Relaxed structures: PtGe2

In PtGe2, a fraction x of the Ge atoms was replaced by Si. Every composition used one cell of 6 atoms with 4 of these sites, and the atoms and the lattice relaxed.

PtGe2 (Pnnm), relaxed in vdW-DF3-opt2 (Quantum ESPRESSO):
{"group": "Pnnm", "cell": {"a": 5.779, "b": 6.249, "c": 2.957}, "sites": [["Ge", "4g", 0.167, 0.3715, 0], ["Pt", "2a", 0, 0, 0]]}

PtGe2 (Pnnm), relaxed in LDA (GPAW):
{"group": "Pnnm", "cell": {"a": 5.72, "b": 6.17, "c": 2.897}, "sites": [["Ge", "4g", 0.1665, 0.3712, 0], ["Pt", "2a", 0, 0, 0]]}

Pt2SiGe3 (Pm), relaxed in PBEsol (our DFT code):
{"group": "Pm", "cell": {"a": 5.733, "b": 2.883, "c": 6.172, "beta": 91.04}, "sites": [["Ge", "1a", 0.8417, 0, 0.6231], ["Ge", "1b", 0.3326, 0.5, 0.8698], ["Ge", "1b", 0.6664, 0.5, 0.13], ["Pt", "1a", 0.0032, 0, 0.0098], ["Pt", "1b", 0.4876, 0.5, 0.4951], ["Si", "1a", 0.1685, 0, 0.372]]}

Pt2SiGe3 (Pm), relaxed in vdW-DF3-opt2 (Quantum ESPRESSO):
{"group": "Pm", "cell": {"a": 5.739, "b": 2.928, "c": 6.204, "beta": 91.04}, "sites": [["Ge", "1a", 0.8412, 0, 0.6231], ["Ge", "1b", 0.3321, 0.5, 0.8701], ["Ge", "1b", 0.6672, 0.5, 0.1297], ["Pt", "1a", 0.0036, 0, 0.0102], ["Pt", "1b", 0.4867, 0.5, 0.4947], ["Si", "1a", 0.1691, 0, 0.3722]]}

PtSiGe (Pmn21), relaxed in PBEsol (our DFT code):
{"group": "Pmn2_1", "cell": {"a": 2.851, "b": 5.703, "c": 6.115}, "sites": [["Ge", "2a", 0, 0.5916, 0.6234], ["Pt", "2a", 0, 0.7643, 0.0052], ["Si", "2a", 0, 0.9202, 0.3714]]}

PtSiGe (Pmn21), relaxed in vdW-DF3-opt2 (Quantum ESPRESSO):
{"group": "Pmn2_1", "cell": {"a": 2.896, "b": 5.709, "c": 6.147}, "sites": [["Ge", "2a", 0, 0.5909, 0.6233], ["Pt", "2a", 0, 0.7654, 0.0051], ["Si", "2a", 0, 0.9207, 0.3716]]}

PtSiGe (Pmn21), relaxed in LDA (GPAW):
{"group": "Pmn2_1", "cell": {"a": 2.841, "b": 5.662, "c": 6.076}, "sites": [["Ge", "2a", 0, 0.591, 0.6238], ["Pt", "2a", 0, 0.7634, 0.0048], ["Si", "2a", 0, 0.9203, 0.3714]]}

PtSiGe (Pmn21), relaxed in TPSS (VASP):
{"group": "Pmn2_1", "cell": {"a": 2.866, "b": 5.74, "c": 6.156}, "sites": [["Ge", "2a", 0, 0.5922, 0.6235], ["Pt", "2a", 0, 0.7659, 0.0055], ["Si", "2a", 0, 0.9199, 0.371]]}

PtSiGe (Pmn21), relaxed in HSE06 (our DFT code):
{"group": "Pmn2_1", "cell": {"a": 2.861, "b": 5.708, "c": 6.112}, "sites": [["Ge", "2a", 0, 0.5907, 0.6223], ["Pt", "2a", 0, 0.7648, 0.0051], ["Si", "2a", 0, 0.9211, 0.3726]]}

Pt2Si3Ge (Pm), relaxed in PBEsol (our DFT code):
{"group": "Pm", "cell": {"a": 5.661, "b": 2.821, "c": 6.071, "beta": 91.06}, "sites": [["Ge", "1a", 0.1596, 0, 0.625], ["Pt", "1a", 0.9978, 0, 0.0094], ["Pt", "1b", 0.5112, 0.5, 0.496], ["Si", "1a", 0.8297, 0, 0.3697], ["Si", "1b", 0.3395, 0.5, 0.1226], ["Si", "1b", 0.6622, 0.5, 0.8773]]}

Pt2Si3Ge (Pm), relaxed in vdW-DF3-opt2 (Quantum ESPRESSO):
{"group": "Pm", "cell": {"a": 5.669, "b": 2.863, "c": 6.105, "beta": 91.06}, "sites": [["Ge", "1a", 0.16, 0, 0.6249], ["Pt", "1a", 0.9975, 0, 0.0097], ["Pt", "1b", 0.5118, 0.5, 0.4956], ["Si", "1a", 0.8294, 0, 0.37], ["Si", "1b", 0.3389, 0.5, 0.1225], ["Si", "1b", 0.6624, 0.5, 0.8773]]}

PtSi2 (Pnnm), relaxed in vdW-DF3-opt2 (Quantum ESPRESSO):
{"group": "Pnnm", "cell": {"a": 5.635, "b": 6.059, "c": 2.83}, "sites": [["Pt", "2a", 0, 0, 0], ["Si", "4g", 0.1625, 0.3763, 0]]}
